Tetragonal PbAl2SnO6 from first principles

This crystal was derived from SrAl2TiO6 (I-42m; itself made from LaAlO3 by substitution) by replacing Ti by Sn, then replacing Sr by Pb.

How was it computed?
Structure relaxed by r2SCAN in the program VASP. Also run on that structure: the hybrid PBE0@PBE (GPAW). Relaxed separately: PBEsol (VASP).

Computing times, on virtual CPUs of a shared server
Method | k-points | One run
r2SCAN (VASP) | 7×7×7 | not given
r2SCAN (GPAW) | 7×7×7 | 4.7 min on 4 CPUs
PBEsol (VASP) | 7×7×7 | not given
mBJ (VASP) | 7×7×7 | not given
PBE0@PBE (GPAW) | 4×4×4 | 4 min on 4 CPUs
One run is the wall time to compute the 10-atom cell from scratch, at fixed geometry with those k-points, plus any analysis of its bands, orbitals and charges, which differs between methods.

A machine-learned potential finds that this structure, once disturbed, distorts and gains at least 43 meV per atom. Spin-orbit coupling is left out of the properties listed below, though the crystal holds Pb.

What does the calculation predict?
Property | r2SCAN | PBE0@PBE | PBEsol
Band gap (eV) | 0.78 | 2.10 | 0.33
Formation energy (eV/atom) | −2.239 | n/a | −2.113
Volume per atom (Å³) | 10.55 | n/a | 10.54
Harmonic-mean electron mass (m_e) | 0.682 | n/a | 0.644

In r2SCAN the gap is indirect; the valence edge is mainly O p and Pb s; the conduction edge is mainly O p and Sn s.

What is known of its stability?
At 0 K, the machine-learned potential MACE-MPA-0 finds it unstable, with imaginary vibration at the zone centre (down to 240i cm⁻¹).

Where are the atoms?
data_PbAl2SnO6
_symmetry_space_group_name_H-M 'I-42m'
_symmetry_Int_Tables_number 121
_cell_length_a 5.323
_cell_length_b 5.323
_cell_length_c 7.447
_cell_angle_alpha 90
_cell_angle_beta 90
_cell_angle_gamma 90
loop_
_atom_site_label
_atom_site_fract_x
_atom_site_fract_y
_atom_site_fract_z
O1 0.3188 0.3188 0.2864
O2 0 0.5 0
Al1 0 0.5 0.25
Sn1 0 0 0
Pb1 0 0 0.5

Sn has 4 O at 2.10 Å.